Trigonal Ca6W2N6O from first principles

This crystal was modelled from Ba6W2N6O (R-3) by replacing Ba by Ca.

r2SCAN: meta-GGA DFT (VASP), gave the structure
HSE06: hybrid DFT (VASP), at the r2SCAN geometry
PBEsol: plane-wave DFT (VASP), relaxed for itself
PET-OMat-S: machine-learned potential, relaxed for itself

Computing times, on virtual CPUs of a shared Intel Xeon server
Method | k-points | One run
r2SCAN (VASP) | 4×4×4 | 4.5 min on 2 CPUs
PBEsol (VASP) | 4×4×4 | 3.6 min on 1 CPU
SCAN (VASP) | 4×4×4 | 11 min on 1 CPU
mTASK (VASP) | 4×4×4 | 21 min on 2 CPUs
PBEsol0 (VASP) | 2×2×2 | 4.1 min on 8 CPUs
HSE06 (VASP) | 2×2×2 | 4 min on 8 CPUs
PET-OMat-S | n/a | under 1 s on 1 CPU
One run is the wall time to compute the 15-atom cell from scratch, at fixed geometry with those k-points, plus any analysis of its bands, orbitals and charges, which differs between methods.

Spin-orbit coupling is left out of the properties listed below, though the crystal holds W.

The crystal is trigonal, R-3 (No. 148, hexagonal axes), with a = 7.348 Å, c = 15.768 Å. Its sites are N 18f (0.0246, 0.2624, 0.2422); O 3a (0, 0, 0); Ca 18f (0.0744, 0.3057, 0.0826); W 6c (0, 0, 0.2517). Ca has 5 N at 2.44 to 2.89 and 1 O at 2.41 Å; W has 3 N at 1.85 Å.

Property | Method and value
Band gap (eV) | r2SCAN gives 1.62, HSE06 gives 2.18, PBEsol gives 1.19
Formation energy (eV/atom) | r2SCAN gives −1.355, PBEsol gives −1.234
Volume per atom (Å³) | r2SCAN gives 16.38, PBEsol gives 15.97, PET-OMat-S gives 16.92
Bulk modulus (GPa) | PET-OMat-S gives 71
Harmonic-mean electron mass (m_e) | PBEsol gives 1.561
Harmonic-mean hole mass (m_e) | r2SCAN gives 1.01, PBEsol gives 0.89

In r2SCAN the gap is indirect; the valence edge is mainly W d and N p; the conduction edge is mainly Ca d and W d. The hybrid PBEsol0 in the program VASP disagrees on the band gap, giving 2.81 eV.

At 0 K, PET-OMat-S finds no imaginary vibration at the zone centre.